Monoclinic ZrTi2Ni2Si3 from first principles

ZrTi2Ni2Si3 was built from HfTi2Ni2Si3 (Pm; itself made from TiSi by substitution) by replacing Hf by Zr.

Method
The geometry is from PBEsol (VASP, 450 eV cutoff) under symmetry constraints. Values from LAK (VASP) follow a separate relaxation.

Computing times, on virtual CPUs of a shared server
Method | k-points | One run
PBEsol (VASP) | 9×11×6 | 2.1 min on 4 CPUs
LAK (VASP) | 9×11×6 | 4.2 min on 16 CPUs
One run is the wall time to compute the 8-atom cell from scratch, at fixed geometry with those k-points, plus any analysis of its bands, orbitals and charges, which differs between methods.

The density of states is a broadened average over interpolated bands, and can be 20% or more from the value at the Fermi level itself. The properties listed below are for a state with no moment on Ni.

Properties
Formation energy (eV/atom): PBEsol gives −0.534
Volume per atom (Å³): PBEsol gives 14.26, LAK gives 14.97
Density of states at E_F (states/eV per atom): PBEsol gives 0.99, LAK gives 0.93

It has no band gap in PBEsol, and the states at the Fermi level are mainly Ti d and Ni d. Local-orbital vdW-DF in the program SIESTA disagrees on the formation energy, giving −0.361 eV/atom. The machine-learned potential SevenNet-l3i5 has no result, as it relaxes the parent to another structure.

Structure
The crystal is monoclinic, Pm (No. 6), with a = 4.622 Å, b = 3.678 Å, c = 6.732 Å, β = 94.8°. Its sites are Si 1b (0.826, 1/2, 0.451), 1a (0.157, 0, 0.541), 1b (0.793, 1/2, 0.017); Ti 1b (0.326, 1/2, 0.318), 1a (0.663, 0, 0.697); Ni 1a (0.826, 0, 0.243), 1b (0.125, 1/2, 0.736); Zr 1a (0.283, 0, 0.996).